Relaxed structures: SbSeCl

In a sheet of SbSeCl, one Cl atom in 12 was replaced by S, Br or I. All runs used one cell of 36 atoms, in which the atoms and the in-plane lattice relaxed.

A sheet of SbSeCl, relaxed in r2SCAN:
36
Lattice="0 13.8775 0 -12.0183 -6.9388 0 0 0 16.3431" pbc="T T F"
Cl -10.015 -5.782 6.564
Cl -8.012 -2.313 6.564
Cl -4.006 -2.313 6.564
Cl -10.015 1.156 6.564
Cl -6.009 1.156 6.564
Cl -2.003 1.156 6.564
Cl -8.012 4.626 6.564
Cl -4.006 4.626 6.564
Cl 0 4.626 6.564
Cl -6.009 8.095 6.564
Cl -2.003 8.095 6.564
Cl 0 11.565 6.564
Sb -10.015 -3.469 8.256
Sb -6.009 -3.469 8.256
Sb -8.012 0 8.256
Sb -4.006 0 8.256
Sb 0 0 8.256
Sb -10.015 3.469 8.256
Sb -6.009 3.469 8.256
Sb -2.003 3.469 8.256
Sb -8.012 6.939 8.256
Sb -4.006 6.939 8.256
Sb 0 6.939 8.256
Sb -2.003 10.408 8.256
Se -8.012 -4.626 9.801
Se -10.015 -1.156 9.801
Se -6.009 -1.156 9.801
Se -2.003 -1.156 9.801
Se -8.012 2.313 9.801
Se -4.006 2.313 9.801
Se 0 2.313 9.801
Se -10.015 5.782 9.801
Se -6.009 5.782 9.801
Se -2.003 5.782 9.801
Se -4.006 9.252 9.801
Se 0 9.252 9.801

A sheet of SbSeCl, relaxed in PBEsol:
36
Lattice="0 13.7298 0 -11.8903 -6.8649 0 0 0 16.3431" pbc="T T F"
Cl -9.909 -5.721 6.57
Cl -7.927 -2.288 6.57
Cl -3.963 -2.288 6.57
Cl -9.909 1.144 6.57
Cl -5.945 1.144 6.57
Cl -1.982 1.144 6.57
Cl -7.927 4.577 6.57
Cl -3.963 4.577 6.57
Cl 0 4.577 6.57
Cl -5.945 8.009 6.57
Cl -1.982 8.009 6.57
Cl 0 11.441 6.57
Sb -9.909 -3.432 8.246
Sb -5.945 -3.432 8.246
Sb -7.927 0 8.246
Sb -3.963 0 8.246
Sb 0 0 8.246
Sb -9.909 3.432 8.246
Sb -5.945 3.432 8.246
Sb -1.982 3.432 8.246
Sb -7.927 6.865 8.246
Sb -3.963 6.865 8.246
Sb 0 6.865 8.246
Sb -1.982 10.297 8.246
Se -7.927 -4.577 9.804
Se -9.909 -1.144 9.804
Se -5.945 -1.144 9.804
Se -1.982 -1.144 9.804
Se -7.927 2.288 9.804
Se -3.963 2.288 9.804
Se 0 2.288 9.804
Se -9.909 5.721 9.804
Se -5.945 5.721 9.804
Se -1.982 5.721 9.804
Se -3.963 9.153 9.804
Se 0 9.153 9.804

A sheet of SbSeCl, relaxed in r2SCAN+D3(BJ):
36
Lattice="0 13.7992 0 -11.9505 -6.8996 0 0 0 16.3431" pbc="T T F"
Cl -9.959 -5.75 6.556
Cl -7.967 -2.3 6.556
Cl -3.983 -2.3 6.556
Cl -9.959 1.15 6.556
Cl -5.975 1.15 6.556
Cl -1.992 1.15 6.556
Cl -7.967 4.6 6.556
Cl -3.983 4.6 6.556
Cl 0 4.6 6.556
Cl -5.975 8.05 6.556
Cl -1.992 8.05 6.556
Cl 0 11.499 6.556
Sb -9.959 -3.45 8.256
Sb -5.975 -3.45 8.256
Sb -7.967 0 8.256
Sb -3.983 0 8.256
Sb 0 0 8.256
Sb -9.959 3.45 8.256
Sb -5.975 3.45 8.256
Sb -1.992 3.45 8.256
Sb -7.967 6.9 8.256
Sb -3.983 6.9 8.256
Sb 0 6.9 8.256
Sb -1.992 10.349 8.256
Se -7.967 -4.6 9.809
Se -9.959 -1.15 9.809
Se -5.975 -1.15 9.809
Se -1.992 -1.15 9.809
Se -7.967 2.3 9.809
Se -3.983 2.3 9.809
Se 0 2.3 9.809
Se -9.959 5.75 9.809
Se -5.975 5.75 9.809
Se -1.992 5.75 9.809
Se -3.983 9.199 9.809
Se 0 9.199 9.809

S substituting for Cl in a sheet of SbSeCl, 1 in 12, relaxed in r2SCAN:
36
Lattice="0 13.937 0 -12.0698 -6.9685 0 0 0 16.3431" pbc="T T F"
Cl -4.068 -2.349 6.48
Cl -10.058 1.213 6.48
Cl -6.035 1.161 6.47
Cl -3.978 4.62 6.48
Cl -2.012 8.13 6.47
Cl -11.829 -2.603 6.616
Cl -8.288 -2.603 6.616
Cl -1.649 1.092 6.616
Cl -11.948 4.995 6.616
Cl -8.168 4.995 6.616
Cl -6.398 8.061 6.616
S -10.058 -5.807 7.029
Sb -4.054 -0.087 8.17
Sb -12.01 0.07 8.17
Sb -8.106 0.07 8.17
Sb -5.944 3.501 8.17
Sb -3.992 6.882 8.17
Sb -2.102 10.47 8.17
Sb -6.111 -3.528 8.267
Sb -1.935 3.44 8.267
Sb -10.058 3.573 8.267
Sb -12 -6.928 8.384
Sb -10.058 -3.564 8.384
Sb -8.116 7.009 8.384
Se -6.055 -1.123 9.685
Se -8.003 2.321 9.685
Se -4.047 2.286 9.685
Se -1.991 5.846 9.685
Se -4 9.254 9.685
Se -0.044 9.29 9.685
Se -2.256 -1.302 9.788
Se -10.058 -0.88 9.788
Se -5.791 5.666 9.788
Se -7.91 -4.567 9.962
Se -0.137 2.402 9.962
Se -10.058 5.649 9.962

S substituting for Cl in a sheet of SbSeCl, 1 in 12, relaxed in PBEsol:
36
Lattice="0 13.7166 0 -11.8789 -6.8583 0 0 0 16.3431" pbc="T T F"
Cl -4.038 -2.331 6.504
Cl -5.939 1.143 6.514
Cl -9.899 1.233 6.504
Cl -3.882 4.527 6.504
Cl -1.98 8.001 6.514
Cl -11.738 -2.45 6.592
Cl -8.06 -2.45 6.592
Cl -1.767 1.103 6.592
Cl -11.808 4.776 6.592
Cl -7.991 4.776 6.592
Cl -6.152 7.961 6.592
S -9.899 -5.715 6.923
Sb -5.98 -3.453 8.217
Sb -11.843 0.023 8.19
Sb -7.955 0.023 8.19
Sb -3.961 -0.042 8.19
Sb -5.902 3.449 8.19
Sb -1.939 3.406 8.217
Sb -9.899 3.476 8.217
Sb -3.958 6.816 8.19
Sb -2.017 10.307 8.19
Sb -11.8 -6.813 8.357
Sb -9.899 -3.52 8.357
Sb -7.998 6.904 8.357
Se -5.956 -1.114 9.723
Se -7.886 2.286 9.723
Se -3.977 2.258 9.723
Se -1.964 5.744 9.723
Se -3.943 9.116 9.723
Se -0.033 9.144 9.723
Se -2.15 -1.241 9.816
Se -9.899 -0.947 9.816
Se -5.77 5.617 9.816
Se -7.847 -4.53 9.926
Se -0.072 2.328 9.926
Se -9.899 5.632 9.926

S substituting for Cl in a sheet of SbSeCl, 1 in 12, relaxed in r2SCAN+D3(BJ):
36
Lattice="0 13.8196 0 -11.9682 -6.9098 0 0 0 16.3431" pbc="T T F"
Cl -4.063 -2.346 6.488
Cl -9.973 1.236 6.488
Cl -5.984 1.152 6.486
Cl -3.916 4.564 6.488
Cl -1.995 8.061 6.486
Cl -11.784 -2.537 6.584
Cl -8.163 -2.537 6.584
Cl -1.701 1.109 6.584
Cl -11.858 4.883 6.584
Cl -8.089 4.883 6.584
Cl -6.278 8.019 6.584
S -9.973 -5.758 6.958
Sb -6.049 -3.493 8.247
Sb -4.01 -0.069 8.196
Sb -11.919 0.053 8.196
Sb -8.028 0.053 8.196
Sb -1.929 3.417 8.247
Sb -9.973 3.53 8.247
Sb -5.914 3.471 8.196
Sb -3.969 6.841 8.196
Sb -2.065 10.381 8.196
Sb -11.892 -6.866 8.353
Sb -9.973 -3.543 8.353
Sb -8.055 6.954 8.353
Se -6.006 -1.115 9.716
Se -7.936 2.304 9.716
Se -4.01 2.266 9.716
Se -1.973 5.795 9.716
Se -3.969 9.176 9.716
Se -0.043 9.214 9.716
Se -2.203 -1.272 9.816
Se -9.973 -0.911 9.816
Se -5.775 5.638 9.816
Se -7.89 -4.556 9.941
Se -0.088 2.354 9.941
Se -9.973 5.656 9.941

Br substituting for Cl in a sheet of SbSeCl, 1 in 12, relaxed in r2SCAN:
36
Lattice="0 13.8881 0 -12.0274 -6.944 0 0 0 16.3431" pbc="T T F"
Br -10.023 -5.787 6.35
Cl -11.964 -2.295 6.577
Cl -8.081 -2.295 6.577
Cl -3.963 -2.288 6.572
Cl -10.023 1.104 6.572
Cl -1.99 1.093 6.577
Cl -6.014 1.157 6.555
Cl -7.97 4.674 6.577
Cl -4.056 4.656 6.572
Cl -6.028 8.037 6.577
Cl -2.005 8.101 6.555
Cl -0.049 11.618 6.577
Sb -10.023 -3.454 8.248
Sb -12.016 0.006 8.249
Sb -8.03 0.006 8.249
Sb -4.009 -0.013 8.249
Sb -0.015 -0.009 8.248
Sb -6.003 3.479 8.249
Sb -8.003 6.935 8.248
Sb -4.01 6.931 8.249
Sb -2.016 10.423 8.249
Sb -6.022 -3.477 8.3
Sb -10.023 3.482 8.3
Sb -1.996 3.467 8.3
Se -7.997 -4.617 9.811
Se -6.018 -1.178 9.807
Se -2.022 -1.168 9.796
Se -10.023 -1.137 9.796
Se -12.012 2.329 9.807
Se -8.034 2.329 9.807
Se -3.989 2.321 9.807
Se -0.021 2.327 9.811
Se -10.023 5.762 9.811
Se -5.996 5.776 9.796
Se -2 5.766 9.807
Se -4.029 9.265 9.807

Br substituting for Cl in a sheet of SbSeCl, 1 in 12, relaxed in PBEsol:
36
Lattice="0 13.7397 0 -11.8989 -6.8699 0 0 0 16.3431" pbc="T T F"
Br -9.916 -5.725 6.368
Cl -11.885 -2.286 6.579
Cl -7.947 -2.286 6.579
Cl -3.964 -2.289 6.576
Cl -9.916 1.143 6.576
Cl -5.949 1.145 6.573
Cl -1.979 1.131 6.579
Cl -7.922 4.59 6.579
Cl -3.968 4.581 6.576
Cl -5.953 8 6.579
Cl -1.983 8.015 6.573
Cl -0.011 11.46 6.579
Sb -9.916 -3.427 8.25
Sb -5.954 -3.437 8.255
Sb -11.896 0.006 8.251
Sb -7.936 0.006 8.251
Sb -3.97 -0.005 8.251
Sb -0.007 -0.004 8.25
Sb -9.916 3.44 8.255
Sb -5.943 3.435 8.251
Sb -1.979 3.433 8.255
Sb -7.926 6.866 8.25
Sb -3.963 6.864 8.251
Sb -1.99 10.304 8.251
Se -7.931 -4.579 9.807
Se -1.997 -1.153 9.81
Se -9.916 -1.129 9.81
Se -5.955 -1.15 9.809
Se -11.897 2.297 9.809
Se -7.934 2.297 9.809
Se -3.96 2.288 9.809
Se -0.001 2.291 9.807
Se -9.916 5.723 9.807
Se -5.935 5.717 9.81
Se -1.978 5.72 9.809
Se -3.973 9.158 9.809

Br substituting for Cl in a sheet of SbSeCl, 1 in 12, relaxed in r2SCAN+D3(BJ):
36
Lattice="0 13.8132 0 -11.9626 -6.9066 0 0 0 16.3431" pbc="T T F"
Br -9.969 -5.756 6.346
Cl -5.981 1.151 6.546
Cl -1.994 8.058 6.546
Cl -11.917 -2.293 6.569
Cl -8.021 -2.293 6.569
Cl -3.959 -2.286 6.561
Cl -9.969 1.118 6.561
Cl -1.979 1.107 6.569
Cl -7.944 4.639 6.569
Cl -4.016 4.621 6.561
Cl -5.996 8.013 6.569
Cl -0.031 11.546 6.569
Sb -5.989 -3.458 8.293
Sb -9.969 -3.441 8.254
Sb -11.955 0.007 8.251
Sb -7.983 0.007 8.251
Sb -3.99 -0.011 8.251
Sb -0.011 -0.006 8.254
Sb -1.986 3.449 8.293
Sb -9.969 3.462 8.293
Sb -5.971 3.456 8.251
Sb -7.964 6.9 8.254
Sb -3.985 6.896 8.251
Sb -2.004 10.363 8.251
Se -7.961 -4.596 9.821
Se -5.985 -1.162 9.814
Se -2.012 -1.162 9.805
Se -9.969 -1.13 9.805
Se -11.955 2.311 9.814
Se -7.982 2.311 9.814
Se -3.976 2.304 9.814
Se -0.014 2.31 9.821
Se -9.969 5.739 9.821
Se -5.963 5.745 9.805
Se -1.99 5.745 9.814
Se -3.999 9.211 9.814

I substituting for Cl in a sheet of SbSeCl, 1 in 12, relaxed in r2SCAN:
36
Lattice="0 13.9179 0 -12.0533 -6.959 0 0 0 16.3431" pbc="T T F"
I -10.044 -5.799 6.068
Cl -11.968 -2.261 6.588
Cl -8.121 -2.261 6.588
Cl -3.955 -2.283 6.587
Cl -10.044 1.087 6.587
Cl -2.017 1.057 6.588
Cl -6.027 1.16 6.563
Cl -7.942 4.683 6.588
Cl -4.081 4.676 6.587
Cl -6.018 8.016 6.588
Cl -2.009 8.119 6.563
Cl -0.094 11.642 6.588
Sb -10.044 -3.452 8.236
Sb -0.024 -0.014 8.236
Sb -8.012 6.945 8.236
Sb -6.033 -3.483 8.328
Sb -12.037 0.008 8.259
Sb -8.052 0.008 8.259
Sb -4.017 -0.018 8.259
Sb -10.044 3.487 8.328
Sb -6.012 3.489 8.259
Sb -2.002 3.476 8.328
Sb -4.019 6.941 8.259
Sb -2.024 10.448 8.259
Se -8.021 -4.631 9.798
Se -6.041 -1.199 9.822
Se -2.036 -1.175 9.797
Se -10.044 -1.129 9.797
Se -3.976 2.326 9.822
Se -0.015 2.328 9.798
Se -12.027 2.352 9.822
Se -8.062 2.352 9.822
Se -10.044 5.782 9.798
Se -6 5.784 9.797
Se -1.994 5.76 9.822
Se -4.059 9.285 9.822

I substituting for Cl in a sheet of SbSeCl, 1 in 12, relaxed in PBEsol:
36
Lattice="0 13.7589 0 -11.9156 -6.8795 0 0 0 16.3431" pbc="T T F"
I -9.93 -5.733 6.108
Cl -11.89 -2.274 6.59
Cl -7.969 -2.274 6.59
Cl -3.969 -2.292 6.586
Cl -9.93 1.144 6.586
Cl -5.958 1.147 6.582
Cl -1.99 1.115 6.59
Cl -7.914 4.599 6.59
Cl -3.974 4.588 6.586
Cl -5.954 7.994 6.59
Cl -1.986 8.026 6.582
Cl -0.029 11.478 6.59
Sb -9.93 -3.423 8.25
Sb -5.964 -3.443 8.266
Sb -11.91 0.013 8.262
Sb -7.95 0.013 8.262
Sb -3.98 -0.011 8.262
Sb -0.014 -0.008 8.25
Sb -9.93 3.447 8.266
Sb -5.944 3.438 8.262
Sb -1.98 3.436 8.266
Sb -7.929 6.871 8.25
Sb -3.964 6.868 8.262
Sb -2 10.318 8.262
Se -11.912 -4.588 9.801
Se -7.947 -4.588 9.801
Se -5.972 -1.16 9.817
Se -2.016 -1.164 9.816
Se -9.93 -1.112 9.816
Se -11.911 2.312 9.817
Se -7.949 2.312 9.817
Se -3.953 2.288 9.817
Se -9.93 5.737 9.801
Se -5.928 5.716 9.816
Se -1.972 5.719 9.817
Se -3.991 9.167 9.817

I substituting for Cl in a sheet of SbSeCl, 1 in 12, relaxed in r2SCAN+D3(BJ):
36
Lattice="0 13.833 0 -11.9797 -6.9165 0 0 0 16.3431" pbc="T T F"
I -9.983 -5.764 6.062
Cl -11.918 -2.255 6.579
Cl -8.048 -2.255 6.579
Cl -3.951 -2.281 6.578
Cl -9.983 1.103 6.578
Cl -2.009 1.074 6.579
Cl -5.99 1.153 6.556
Cl -7.912 4.639 6.579
Cl -4.036 4.636 6.578
Cl -5.977 7.99 6.579
Cl -1.997 8.069 6.556
Cl -0.075 11.556 6.579
Sb -9.983 -3.437 8.239
Sb -0.019 -0.011 8.239
Sb -7.968 6.906 8.239
Sb -5.995 -3.461 8.318
Sb -11.968 0.009 8.263
Sb -7.998 0.009 8.263
Sb -3.995 -0.014 8.263
Sb -9.983 3.464 8.318
Sb -5.977 3.464 8.263
Sb -1.992 3.456 8.318
Sb -3.991 6.902 8.263
Sb -2.01 10.38 8.263
Se -7.981 -4.608 9.805
Se -6.005 -1.182 9.83
Se -2.021 -1.167 9.806
Se -9.983 -1.124 9.806
Se -11.962 2.333 9.83
Se -8.004 2.333 9.83
Se -3.96 2.307 9.83
Se -0.005 2.309 9.805
Se -5.965 5.75 9.806
Se -1.982 5.734 9.83
Se -9.983 5.758 9.805
Se -4.026 9.224 9.83
